Relaxed structures: MnCoNi6

Biaxial strain was applied to MnCoNi6 in the (001) plane. Positive strain is tensile. The atoms and the rest of the lattice relaxed, so that the only stress is the imposed one.

MnCoNi6 (P4/mmm), +1.5% biaxial strain in the (001) plane, spin-polarized, relaxed in PBE:
{"group": "P4/mmm", "cell": {"a": 3.598, "c": 7.003}, "sites": [["Co", "1b", 0, 0, 0.5], ["Mn", "1a", 0, 0, 0], ["Ni", "1c", 0.5, 0.5, 0], ["Ni", "1d", 0.5, 0.5, 0.5], ["Ni", "4i", 0, 0.5, 0.2562]]}

MnCoNi6 (P4/mmm), +3% biaxial strain in the (001) plane, spin-polarized, relaxed in PBE:
{"group": "P4/mmm", "cell": {"a": 3.651, "c": 6.881}, "sites": [["Co", "1b", 0, 0, 0.5], ["Mn", "1a", 0, 0, 0], ["Ni", "1c", 0.5, 0.5, 0], ["Ni", "1d", 0.5, 0.5, 0.5], ["Ni", "4i", 0, 0.5, 0.2565]]}

MnCoNi6 (P4/mmm), +4.5% biaxial strain in the (001) plane, spin-polarized, relaxed in PBE:
{"group": "P4/mmm", "cell": {"a": 3.704, "c": 6.748}, "sites": [["Co", "1b", 0, 0, 0.5], ["Mn", "1a", 0, 0, 0], ["Ni", "1c", 0.5, 0.5, 0], ["Ni", "1d", 0.5, 0.5, 0.5], ["Ni", "4i", 0, 0.5, 0.2568]]}

MnCoNi6 (P4/mmm), +4.5% biaxial strain in the (001) plane, other dimensions held, spin-polarized, relaxed in PBE:
{"group": "P4/mmm", "cell": {"a": 3.704, "c": 7.12}, "sites": [["Co", "1b", 0, 0, 0.5], ["Mn", "1a", 0, 0, 0], ["Ni", "1c", 0.5, 0.5, 0], ["Ni", "1d", 0.5, 0.5, 0.5], ["Ni", "4i", 0, 0.5, 0.2579]]}
